Relaxed structures: Mg3IrNi2In3

In Mg3IrNi2In3, every Ir atom was replaced by Cu, Zn or Ru. Each began in the structure of Mg3IrNi2In3, and the atoms and the lattice relaxed within its symmetry.

Mg3IrNi2In3 (P-62m), relaxed in PBEsol (our DFT code):
{"group": "P-62m", "cell": {"a": 7.498, "c": 3.109}, "sites": [["In", "3g", 0, 0.3801, 0.5], ["Ir", "1b", 0, 0, 0.5], ["Mg", "3f", 0, 0.718, 0], ["Ni", "2c", "1/3", "2/3", 0]]}

Mg3IrNi2In3 (P-62m), relaxed in optPBE-vdW (VASP):
{"group": "P-62m", "cell": {"a": 7.572, "c": 3.223}, "sites": [["In", "3g", 0, 0.3824, 0.5], ["Ir", "1b", 0, 0, 0.5], ["Mg", "3f", 0, 0.7214, 0], ["Ni", "2c", "1/3", "2/3", 0]]}

Mg3IrNi2In3 (P-62m), relaxed in optB88-vdW (VASP):
{"group": "P-62m", "cell": {"a": 7.526, "c": 3.211}, "sites": [["In", "3g", 0, 0.3828, 0.5], ["Ir", "1b", 0, 0, 0.5], ["Mg", "3f", 0, 0.7211, 0], ["Ni", "2c", "1/3", "2/3", 0]]}

Mg3IrNi2In3 (P-62m), relaxed in r2SCAN+rVV10 (our DFT code):
{"group": "P-62m", "cell": {"a": 7.504, "c": 3.108}, "sites": [["In", "3g", 0, 0.3806, 0.5], ["Ir", "1b", 0, 0, 0.5], ["Mg", "3f", 0, 0.7188, 0], ["Ni", "2c", "1/3", "2/3", 0]]}

Mg3IrNi2In3 (P-62m), relaxed in HSE06 (our DFT code):
{"group": "P-62m", "cell": {"a": 7.521, "c": 3.139}, "sites": [["In", "3g", 0, 0.3802, 0.5], ["Ir", "1b", 0, 0, 0.5], ["Mg", "3f", 0, 0.7201, 0], ["Ni", "2c", "1/3", "2/3", 0]]}

Mg3CuNi2In3 (P-62m), relaxed in PBEsol (our DFT code):
{"group": "P-62m", "cell": {"a": 7.396, "c": 3.181}, "sites": [["Cu", "1b", 0, 0, 0.5], ["In", "3g", 0, 0.3851, 0.5], ["Mg", "3f", 0, 0.7228, 0], ["Ni", "2c", "1/3", "2/3", 0]]}

Mg3CuNi2In3 (P-62m), relaxed in optPBE-vdW (VASP):
{"group": "P-62m", "cell": {"a": 7.474, "c": 3.304}, "sites": [["Cu", "1b", 0, 0, 0.5], ["In", "3g", 0, 0.3867, 0.5], ["Mg", "3f", 0, 0.7245, 0], ["Ni", "2c", "1/3", "2/3", 0]]}

Mg3CuNi2In3 (P-62m), relaxed in optB88-vdW (VASP):
{"group": "P-62m", "cell": {"a": 7.415, "c": 3.296}, "sites": [["Cu", "1b", 0, 0, 0.5], ["In", "3g", 0, 0.387, 0.5], ["Mg", "3f", 0, 0.7249, 0], ["Ni", "2c", "1/3", "2/3", 0]]}

Mg3CuNi2In3 (P-62m), relaxed in r2SCAN+rVV10 (our DFT code):
{"group": "P-62m", "cell": {"a": 7.406, "c": 3.174}, "sites": [["Cu", "1b", 0, 0, 0.5], ["In", "3g", 0, 0.3847, 0.5], ["Mg", "3f", 0, 0.7228, 0], ["Ni", "2c", "1/3", "2/3", 0]]}

Mg3CuNi2In3 (P-62m), relaxed in HSE06 (our DFT code):
{"group": "P-62m", "cell": {"a": 7.439, "c": 3.215}, "sites": [["Cu", "1b", 0, 0, 0.5], ["In", "3g", 0, 0.3858, 0.5], ["Mg", "3f", 0, 0.7221, 0], ["Ni", "2c", "1/3", "2/3", 0]]}

Mg3ZnNi2In3 (P-62m), relaxed in PBEsol (our DFT code) (doubtful: the k-mesh, or the interpolation on it, may be too coarse):
{"group": "P-62m", "cell": {"a": 7.467, "c": 3.201}, "sites": [["In", "3g", 0, 0.3841, 0.5], ["Mg", "3f", 0, 0.7136, 0], ["Ni", "2c", "1/3", "2/3", 0], ["Zn", "1b", 0, 0, 0.5]]}

Mg3ZnNi2In3 (P-62m), relaxed in optPBE-vdW (VASP) (doubtful: the k-mesh, or the interpolation on it, may be too coarse):
{"group": "P-62m", "cell": {"a": 7.556, "c": 3.322}, "sites": [["In", "3g", 0, 0.3862, 0.5], ["Mg", "3f", 0, 0.7146, 0], ["Ni", "2c", "1/3", "2/3", 0], ["Zn", "1b", 0, 0, 0.5]]}

Mg3ZnNi2In3 (P-62m), relaxed in optB88-vdW (VASP) (doubtful: the k-mesh, or the interpolation on it, may be too coarse):
{"group": "P-62m", "cell": {"a": 7.5, "c": 3.309}, "sites": [["In", "3g", 0, 0.3865, 0.5], ["Mg", "3f", 0, 0.7149, 0], ["Ni", "2c", "1/3", "2/3", 0], ["Zn", "1b", 0, 0, 0.5]]}

Mg3ZnNi2In3 (P-62m), relaxed in r2SCAN+rVV10 (our DFT code) (doubtful: the k-mesh, or the interpolation on it, may be too coarse):
{"group": "P-62m", "cell": {"a": 7.48, "c": 3.189}, "sites": [["In", "3g", 0, 0.3833, 0.5], ["Mg", "3f", 0, 0.7134, 0], ["Ni", "2c", "1/3", "2/3", 0], ["Zn", "1b", 0, 0, 0.5]]}

Mg3ZnNi2In3 (P-62m), relaxed in HSE06 (our DFT code) (doubtful: the k-mesh, or the interpolation on it, may be too coarse):
{"group": "P-62m", "cell": {"a": 7.501, "c": 3.247}, "sites": [["In", "3g", 0, 0.384, 0.5], ["Mg", "3f", 0, 0.7125, 0], ["Ni", "2c", "1/3", "2/3", 0], ["Zn", "1b", 0, 0, 0.5]]}

Mg3RuNi2In3 (P-62m), unstable to distortion according to a learned potential, relaxed in PBEsol (our DFT code):
{"group": "P-62m", "cell": {"a": 7.518, "c": 3.097}, "sites": [["In", "3g", 0, 0.376, 0.5], ["Mg", "3f", 0, 0.7152, 0], ["Ni", "2c", "1/3", "2/3", 0], ["Ru", "1b", 0, 0, 0.5]]}

Mg3RuNi2In3 (P-62m), unstable to distortion according to a learned potential, relaxed in optPBE-vdW (VASP):
{"group": "P-62m", "cell": {"a": 7.513, "c": 3.301}, "sites": [["In", "3g", 0, 0.379, 0.5], ["Mg", "3f", 0, 0.722, 0], ["Ni", "2c", "1/3", "2/3", 0], ["Ru", "1b", 0, 0, 0.5]]}

Mg3RuNi2In3 (P-62m), unstable to distortion according to a learned potential, relaxed in optB88-vdW (VASP):
{"group": "P-62m", "cell": {"a": 7.459, "c": 3.293}, "sites": [["In", "3g", 0, 0.3797, 0.5], ["Mg", "3f", 0, 0.7221, 0], ["Ni", "2c", "1/3", "2/3", 0], ["Ru", "1b", 0, 0, 0.5]]}

Mg3RuNi2In3 (P-62m), unstable to distortion according to a learned potential, relaxed in r2SCAN+rVV10 (our DFT code):
{"group": "P-62m", "cell": {"a": 7.523, "c": 3.098}, "sites": [["In", "3g", 0, 0.3763, 0.5], ["Mg", "3f", 0, 0.7158, 0], ["Ni", "2c", "1/3", "2/3", 0], ["Ru", "1b", 0, 0, 0.5]]}

Mg3RuNi2In3 (P-62m), unstable to distortion according to a learned potential, relaxed in HSE06 (our DFT code):
{"group": "P-62m", "cell": {"a": 7.471, "c": 3.207}, "sites": [["In", "3g", 0, 0.3771, 0.5], ["Mg", "3f", 0, 0.7218, 0], ["Ni", "2c", "1/3", "2/3", 0], ["Ru", "1b", 0, 0, 0.5]]}
